Relaxed structures: ScAlN2

In ScAlN2, every Sc atom was replaced by Ga, Y or In. Each began in the structure of ScAlN2, and the atoms and the lattice relaxed within its symmetry.

ScAlN2 (P3m1), relaxed in PBEsol (VASP):
{"group": "P3m1", "cell": {"a": 3.313, "c": 15.491}, "sites": [["Al", "1a", 0, 0, 0.329], ["Al", "1a", 0, 0, 0.9956], ["Al", "1b", "1/3", "2/3", 0.843], ["N", "1a", 0, 0, 0.1173], ["N", "1a", 0, 0, 0.4504], ["N", "1a", 0, 0, 0.811], ["N", "1b", "1/3", "2/3", 0.2972], ["N", "1b", "1/3", "2/3", 0.6283], ["N", "1b", "1/3", "2/3", 0.9656], ["Sc", "1a", 0, 0, 0.6726], ["Sc", "1b", "1/3", "2/3", 0.1588], ["Sc", "1b", "1/3", "2/3", 0.4913]]}

YAlN2 (P3m1), relaxed in PBEsol (VASP):
{"group": "P3m1", "cell": {"a": 3.448, "c": 16.346}, "sites": [["Al", "1a", 0, 0, 0.3269], ["Al", "1a", 0, 0, 0.9928], ["Al", "1b", "1/3", "2/3", 0.8528], ["N", "1a", 0, 0, 0.1069], ["N", "1a", 0, 0, 0.4406], ["N", "1a", 0, 0, 0.8232], ["N", "1b", "1/3", "2/3", 0.2972], ["N", "1b", "1/3", "2/3", 0.6286], ["N", "1b", "1/3", "2/3", 0.9673], ["Y", "1a", 0, 0, 0.6809], ["Y", "1b", "1/3", "2/3", 0.1548], ["Y", "1b", "1/3", "2/3", 0.4879]]}

InAlN2 (P3m1), held on the lattice of ScAlN2, relaxed in PBEsol (VASP):
{"group": "P3m1", "cell": {"a": 3.313, "c": 15.492}, "sites": [["Al", "1a", 0, 0, 0.3269], ["Al", "1a", 0, 0, 0.9927], ["Al", "1b", "1/3", "2/3", 0.8452], ["In", "1a", 0, 0, 0.6783], ["In", "1b", "1/3", "2/3", 0.16], ["In", "1b", "1/3", "2/3", 0.4937], ["N", "1a", 0, 0, 0.1112], ["N", "1a", 0, 0, 0.4454], ["N", "1a", 0, 0, 0.8161], ["N", "1b", "1/3", "2/3", 0.2977], ["N", "1b", "1/3", "2/3", 0.6291], ["N", "1b", "1/3", "2/3", 0.9638]]}
